Relaxed structures: Ga7P2As3Sb2

In Ga7P2As3Sb2, every Ga atom was replaced by Al or In. Each began in the structure of Ga7P2As3Sb2, and the atoms and the lattice relaxed within its symmetry.

Al7P2As3Sb2 (Cm), relaxed in PBEsol (VASP):
{"group": "Cm", "cell": {"a": 29.119, "b": 4.071, "c": 5.739, "beta": 101.35}, "sites": [["Al", "2a", 0.0764, 0.5, 0.609], ["Al", "2a", 0.1503, 0, 0.1288], ["Al", "2a", 0.2143, 0.5, 0.711], ["Al", "2a", 0.2851, 0, 0.2641], ["Al", "2a", 0.3467, 0.5, 0.8394], ["Al", "2a", 0.4275, 0, 0.4589], ["Al", "2a", 0.4997, 0.5, 0.9922], ["As", "2a", 0.0017, 0.5, 0.7544], ["As", "2a", 0.2174, 0, 0.4652], ["As", "2a", 0.3526, 0, 0.6011], ["P", "2a", 0.1477, 0.5, 0.8983], ["P", "2a", 0.2812, 0.5, 0.0296], ["Sb", "2a", 0.0758, 0, 0.3254], ["Sb", "2a", 0.4236, 0.5, 0.1728]]}

In7P2As3Sb2 (Cm), relaxed in PBEsol (VASP):
{"group": "Cm", "cell": {"a": 31.093, "b": 4.351, "c": 6.137, "beta": 101.36}, "sites": [["As", "2a", 0.0017, 0.5, 0.7556], ["As", "2a", 0.2172, 0, 0.4647], ["As", "2a", 0.3534, 0, 0.6015], ["In", "2a", 0.076, 0.5, 0.6047], ["In", "2a", 0.1494, 0, 0.1306], ["In", "2a", 0.2139, 0.5, 0.7099], ["In", "2a", 0.2855, 0, 0.2648], ["In", "2a", 0.3475, 0.5, 0.8405], ["In", "2a", 0.4281, 0, 0.4553], ["In", "2a", 0.4995, 0.5, 0.9957], ["P", "2a", 0.1471, 0.5, 0.8985], ["P", "2a", 0.2815, 0.5, 0.0296], ["Sb", "2a", 0.0753, 0, 0.3253], ["Sb", "2a", 0.4238, 0.5, 0.1731]]}

Al7P2As3Sb2 (Cm), held on the lattice of Ga7P2As3Sb2, relaxed in r2SCAN (VASP):
{"group": "Cm", "cell": {"a": 29.004, "b": 4.06, "c": 5.727, "beta": 101.37}, "sites": [["Al", "2a", 0.0762, 0.5, 0.6087], ["Al", "2a", 0.1502, 0, 0.129], ["Al", "2a", 0.2144, 0.5, 0.7111], ["Al", "2a", 0.285, 0, 0.2648], ["Al", "2a", 0.3471, 0.5, 0.8397], ["Al", "2a", 0.4274, 0, 0.4586], ["Al", "2a", 0.4998, 0.5, 0.9912], ["As", "2a", 0.0015, 0.5, 0.7542], ["As", "2a", 0.2172, 0, 0.465], ["As", "2a", 0.3525, 0, 0.6013], ["P", "2a", 0.1477, 0.5, 0.8979], ["P", "2a", 0.2814, 0.5, 0.0295], ["Sb", "2a", 0.0757, 0, 0.3256], ["Sb", "2a", 0.4239, 0.5, 0.1735]]}

Al7P2As3Sb2 (Cm), held on the lattice of Ga7P2As3Sb2, relaxed in PBEsol (VASP):
{"group": "Cm", "cell": {"a": 28.931, "b": 4.051, "c": 5.709, "beta": 101.36}, "sites": [["Al", "2a", 0.0764, 0.5, 0.6093], ["Al", "2a", 0.1504, 0, 0.1286], ["Al", "2a", 0.2142, 0.5, 0.7104], ["Al", "2a", 0.2852, 0, 0.2636], ["Al", "2a", 0.3465, 0.5, 0.8388], ["Al", "2a", 0.4276, 0, 0.4592], ["Al", "2a", 0.4997, 0.5, 0.9923], ["As", "2a", 0.0018, 0.5, 0.7546], ["As", "2a", 0.2175, 0, 0.4655], ["As", "2a", 0.3526, 0, 0.6011], ["P", "2a", 0.1478, 0.5, 0.8986], ["P", "2a", 0.2811, 0.5, 0.0298], ["Sb", "2a", 0.0759, 0, 0.3254], ["Sb", "2a", 0.4234, 0.5, 0.1726]]}
